Relaxed structures: Bi

Films of Bi with (0001) faces were cut to different thicknesses. Each has the bulk's composition, and bare surfaces. The in-plane lattice was held at the bulk's, and all atoms relaxed.

The (0001) surface of Bi (R-3m), 7.7 Å film, relaxed in LDA (VASP):
4
Lattice="4.5022 0 0 -2.2511 3.899 0 0 0 18.452" pbc="T T F"
Bi 2.251 1.3 6.48
Bi 0 0 8.071
Bi 0 2.599 10.381
Bi 2.251 1.3 11.972

The (0001) surface of Bi (R-3m), 11.5 Å film, relaxed in LDA (VASP):
6
Lattice="4.5022 0 0 -2.2511 3.899 0 0 0 22.2821" pbc="T T F"
Bi 2.251 1.3 6.462
Bi 0 0 8.058
Bi 0 2.599 10.346
Bi 2.251 1.3 11.937
Bi 0 0 14.224
Bi 0 2.599 15.82

The (0001) surface of Bi (R-3m), 15.3 Å film, relaxed in LDA (VASP):
8
Lattice="4.5022 0 0 -2.2511 3.899 0 0 0 26.1122" pbc="T T F"
Bi 2.251 1.3 6.452
Bi 0 0 8.05
Bi 0 2.599 10.328
Bi 2.251 1.3 11.929
Bi 0 0 14.183
Bi 0 2.599 15.784
Bi 2.251 1.3 18.062
Bi 0 0 19.66

The (0001) surface of Bi (R-3m), 19.2 Å film, relaxed in LDA (VASP):
10
Lattice="4.5022 0 0 -2.2511 3.899 0 0 0 29.9423" pbc="T T F"
Bi 2.251 1.3 6.445
Bi 0 0 8.044
Bi 0 2.599 10.322
Bi 2.251 1.3 11.926
Bi 0 0 14.164
Bi 0 2.599 15.778
Bi 2.251 1.3 18.016
Bi 0 0 19.62
Bi 0 2.599 21.898
Bi 2.251 1.3 23.498
